Relaxed structures: PtAu2Zn

The amount of Al in PtAu2Zn was varied, by putting it in place of one Zn atom in cells of 32 and 16 atoms. In each cell the atoms and the lattice relaxed.

PtAu2Zn (P4mm), relaxed in PBEsol (our DFT code):
{"group": "P4mm", "cell": {"a": 2.854, "c": 7.629}, "sites": [["Au", "1a", 0, 0, 0.4562], ["Au", "1b", 0.5, 0.5, 0.7327], ["Pt", "1a", 0, 0, 0.9982], ["Zn", "1b", 0.5, 0.5, 0.2139]]}

PtAu2Zn (P4mm), relaxed in BEEF-vdW (VASP):
{"group": "P4mm", "cell": {"a": 2.948, "c": 7.751}, "sites": [["Au", "1a", 0, 0, 0.4552], ["Au", "1b", 0.5, 0.5, 0.7344], ["Pt", "1a", 0, 0, 0.0005], ["Zn", "1b", 0.5, 0.5, 0.2108]]}

PtAu2Zn (P4mm), relaxed in HSE06 (our DFT code):
{"group": "P4mm", "cell": {"a": 2.895, "c": 7.631}, "sites": [["Au", "1a", 0, 0, 0.4574], ["Au", "1b", 0.5, 0.5, 0.7338], ["Pt", "1a", 0, 0, 0.9992], ["Zn", "1b", 0.5, 0.5, 0.2106]]}

PtAu2Zn (P4mm), relaxed in LDA (SIESTA):
{"group": "P4mm", "cell": {"a": 2.856, "c": 7.461}, "sites": [["Au", "1a", 0, 0, 0.454], ["Au", "1b", 0.5, 0.5, 0.7328], ["Pt", "1a", 0, 0, 0.0001], ["Zn", "1b", 0.5, 0.5, 0.214]]}

Al substituting for Zn in PtAu2Zn (P4mm), 12.5% Al, relaxed in r2SCAN (our DFT code):
{"group": "I4mm", "cell": {"a": 8.156, "c": 15.319}, "sites": [["Al", "2a", 0, 0, 0.8988], ["Au", "2a", 0, 0, 0.1327], ["Au", "2a", 0, 0, 0.6334], ["Au", "4b", 0, 0.5, 0.134], ["Au", "8c", 0.2499, 0.2499, 0.1331], ["Au", "8d", 0, 0.2478, 0.7743], ["Au", "8d", 0, 0.2504, 0.2718], ["Pt", "8d", 0, 0.249, 0.9975], ["Pt", "8d", 0, 0.2511, 0.5006], ["Zn", "2a", 0, 0, 0.3946], ["Zn", "4b", 0, 0.5, 0.3931], ["Zn", "8c", 0.2464, 0.2464, 0.3933]]}

Al substituting for Zn in PtAu2Zn (P4mm), 12.5% Al, relaxed in PBEsol (our DFT code):
{"group": "I4mm", "cell": {"a": 8.098, "c": 15.187}, "sites": [["Al", "2a", 0, 0, 0.8976], ["Au", "2a", 0, 0, 0.1329], ["Au", "2a", 0, 0, 0.634], ["Au", "4b", 0, 0.5, 0.1343], ["Au", "8c", 0.2498, 0.2498, 0.1336], ["Au", "8d", 0, 0.2482, 0.7734], ["Au", "8d", 0, 0.2502, 0.2712], ["Pt", "8d", 0, 0.2493, 0.9988], ["Pt", "8d", 0, 0.2509, 0.5016], ["Zn", "2a", 0, 0, 0.3937], ["Zn", "4b", 0, 0.5, 0.3924], ["Zn", "8c", 0.2465, 0.2465, 0.3926]]}

Al substituting for Zn in PtAu2Zn (P4mm), 12.5% Al, relaxed in BEEF-vdW (VASP):
{"group": "I4mm", "cell": {"a": 8.322, "c": 15.562}, "sites": [["Al", "2a", 0, 0, 0.9001], ["Au", "2a", 0, 0, 0.1322], ["Au", "2a", 0, 0, 0.6331], ["Au", "4b", 0, 0.5, 0.1334], ["Au", "8c", 0.2499, 0.2499, 0.1327], ["Au", "8d", 0, 0.2472, 0.7745], ["Au", "8d", 0, 0.2506, 0.2714], ["Pt", "8d", 0, 0.2482, 0.9972], ["Pt", "8d", 0, 0.2511, 0.5006], ["Zn", "2a", 0, 0, 0.3953], ["Zn", "4b", 0, 0.5, 0.394], ["Zn", "8c", 0.2464, 0.2464, 0.3939]]}

Al substituting for Zn in PtAu2Zn (P4mm), 12.5% Al, relaxed in HSE06 (our DFT code):
{"group": "I4mm", "cell": {"a": 8.178, "c": 15.317}, "sites": [["Al", "2a", 0, 0, 0.901], ["Au", "2a", 0, 0, 0.1325], ["Au", "2a", 0, 0, 0.6333], ["Au", "4b", 0, 0.5, 0.1337], ["Au", "8c", 0.25, 0.25, 0.633], ["Au", "8d", 0, 0.2474, 0.7733], ["Au", "8d", 0, 0.2504, 0.2704], ["Pt", "8d", 0, 0.2488, 0.9981], ["Pt", "8d", 0, 0.2511, 0.5011], ["Zn", "2a", 0, 0, 0.3953], ["Zn", "4b", 0, 0.5, 0.3937], ["Zn", "8c", 0.2464, 0.2464, 0.3939]]}

Al substituting for Zn in PtAu2Zn (P4mm), 12.5% Al, relaxed in LDA (SIESTA):
{"group": "I4mm", "cell": {"a": 8.092, "c": 14.919}, "sites": [["Al", "2a", 0, 0, 0.8971], ["Au", "2a", 0, 0, 0.1334], ["Au", "2a", 0, 0, 0.6338], ["Au", "4b", 0, 0.5, 0.1342], ["Au", "8c", 0.2498, 0.2498, 0.1335], ["Au", "8d", 0, 0.2488, 0.7738], ["Au", "8d", 0, 0.2502, 0.2723], ["Pt", "8d", 0, 0.2494, 0.9982], ["Pt", "8d", 0, 0.2511, 0.5008], ["Zn", "2a", 0, 0, 0.3937], ["Zn", "4b", 0, 0.5, 0.3923], ["Zn", "8c", 0.2466, 0.2466, 0.3927]]}

Al substituting for Zn in PtAu2Zn (P4mm), 25% Al, relaxed in r2SCAN (our DFT code):
{"group": "I4mm", "cell": {"a": 5.755, "c": 15.396}, "sites": [["Al", "2a", 0, 0, 0.3508], ["Au", "2a", 0, 0, 0.115], ["Au", "2a", 0, 0, 0.6174], ["Au", "4b", 0, 0.5, 0.1172], ["Au", "8c", 0.2484, 0.2484, 0.4768], ["Pt", "8c", 0.2493, 0.2493, 0.2513], ["Zn", "2a", 0, 0, 0.857], ["Zn", "4b", 0, 0.5, 0.3572]]}

Al substituting for Zn in PtAu2Zn (P4mm), 25% Al, relaxed in PBEsol (our DFT code):
{"group": "I4mm", "cell": {"a": 5.723, "c": 15.219}, "sites": [["Al", "2a", 0, 0, 0.352], ["Au", "2a", 0, 0, 0.1153], ["Au", "2a", 0, 0, 0.6166], ["Au", "4b", 0, 0.5, 0.1166], ["Au", "8c", 0.2487, 0.2487, 0.4777], ["Pt", "8c", 0.2496, 0.2496, 0.2501], ["Zn", "2a", 0, 0, 0.8578], ["Zn", "4b", 0, 0.5, 0.3578]]}

Al substituting for Zn in PtAu2Zn (P4mm), 25% Al, relaxed in BEEF-vdW (VASP):
{"group": "I4mm", "cell": {"a": 6.004, "c": 14.934}, "sites": [["Al", "2a", 0, 0, 0.3507], ["Au", "2a", 0, 0, 0.114], ["Au", "2a", 0, 0, 0.6184], ["Au", "4b", 0, 0.5, 0.117], ["Au", "8c", 0.247, 0.247, 0.4758], ["Pt", "8c", 0.2476, 0.2476, 0.2528], ["Zn", "2a", 0, 0, 0.8562], ["Zn", "4b", 0, 0.5, 0.3571]]}

Al substituting for Zn in PtAu2Zn (P4mm), 25% Al, relaxed in HSE06 (our DFT code):
{"group": "I4mm", "cell": {"a": 5.768, "c": 15.391}, "sites": [["Al", "2a", 0, 0, 0.3485], ["Au", "2a", 0, 0, 0.1153], ["Au", "2a", 0, 0, 0.6177], ["Au", "4b", 0, 0.5, 0.1172], ["Au", "8c", 0.248, 0.248, 0.478], ["Pt", "8c", 0.2492, 0.2492, 0.2508], ["Zn", "2a", 0, 0, 0.8567], ["Zn", "4b", 0, 0.5, 0.3569]]}

Al substituting for Zn in PtAu2Zn (P4mm), 25% Al, relaxed in LDA (SIESTA):
{"group": "I4mm", "cell": {"a": 5.822, "c": 14.425}, "sites": [["Al", "2a", 0, 0, 0.3532], ["Au", "2a", 0, 0, 0.1146], ["Au", "2a", 0, 0, 0.6166], ["Au", "4b", 0, 0.5, 0.1163], ["Au", "8c", 0.2489, 0.2489, 0.4762], ["Pt", "8c", 0.2494, 0.2494, 0.2516], ["Zn", "2a", 0, 0, 0.8578], ["Zn", "4b", 0, 0.5, 0.3578]]}
